Relaxed structures: Rb2Se3

Films of Rb2Se3 with (110) faces were cut to different thicknesses. Each has the bulk's composition, and bare surfaces. The in-plane lattice was held at the bulk's, and all atoms relaxed.

Rb2Se3 (Cmc21), relaxed in PBEsol (GPAW):
{"group": "Cmc2_1", "cell": {"a": 7.58, "b": 10.962, "c": 7.691}, "sites": [["Rb", "4a", 0, 0.093, 0.0464], ["Rb", "4a", 0, 0.417, 0.8266], ["Se", "4a", 0, 0.2126, 0.494], ["Se", "8b", 0.2487, 0.1667, 0.6781]]}

The (110) surface of Rb2Se3 (Cmc21), 6.2 Å film, relaxed in PBEsol (GPAW):
10
Lattice="6.6638 0 0 0 7.6912 0 0 0 18.2014" pbc="T T F"
Se 1.706 1.426 6.562
Rb 5.063 2.317 6.564
Se 0.346 0.013 7.93
Se 4.904 5.255 8.405
Rb 1.503 4.241 8.566
Rb 3.198 0.396 9.636
Se 6.461 1.41 9.797
Se 4.355 3.858 10.272
Se 2.995 5.272 11.639
Rb 6.302 6.162 11.638

The (110) surface of Rb2Se3 (Cmc21), 12.5 Å film, relaxed in PBEsol (GPAW):
20
Lattice="6.6638 0 0 0 7.6912 0 0 0 24.4369" pbc="T T F"
Se 1.708 1.451 6.463
Rb 5.046 2.348 6.55
Se 0.374 0.061 7.858
Rb 1.501 4.276 8.48
Se 4.877 5.188 8.523
Rb 3.184 0.338 9.654
Se 6.42 1.456 9.701
Se 4.275 3.746 10.359
Se 2.791 5.159 11.644
Rb 6.082 6.327 11.65
Se 4.261 1.314 12.793
Rb 0.97 2.481 12.787
Se 2.777 7.592 14.078
Se 0.632 5.301 14.736
Rb 3.868 4.184 14.783
Se 2.175 1.342 15.914
Rb 5.55 0.431 15.956
Se 0.014 3.906 16.579
Rb 2.006 6.194 17.887
Se 5.343 5.297 17.974

The (110) surface of Rb2Se3 (Cmc21), 18.7 Å film, relaxed in PBEsol (GPAW):
30
Lattice="6.6638 0 0 0 7.6912 0 0 0 30.6724" pbc="T T F"
Se 1.722 1.461 6.443
Rb 5.063 2.36 6.537
Se 0.39 0.065 7.836
Rb 1.525 4.279 8.469
Se 4.907 5.191 8.521
Rb 3.206 0.34 9.621
Se 6.44 1.447 9.689
Se 4.293 3.752 10.358
Se 2.807 5.184 11.623
Rb 6.115 6.329 11.678
Se 4.279 1.335 12.735
Rb 0.965 2.506 12.759
Se 2.791 7.632 14.017
Rb 3.863 4.2 14.735
Se 0.601 5.214 14.826
Se 2.137 1.368 15.847
Rb 5.539 0.354 15.937
Se 6.612 3.787 16.656
Se 5.123 5.181 17.938
Rb 1.773 6.352 17.913
Se 6.596 1.338 19.05
Rb 3.287 2.483 18.994
Se 5.109 7.598 20.315
Se 2.962 5.293 20.983
Rb 6.197 4.185 21.052
Rb 1.214 0.434 22.203
Se 4.496 1.345 22.152
Se 2.348 3.911 22.836
Rb 4.339 6.205 24.136
Se 1.016 5.306 24.229
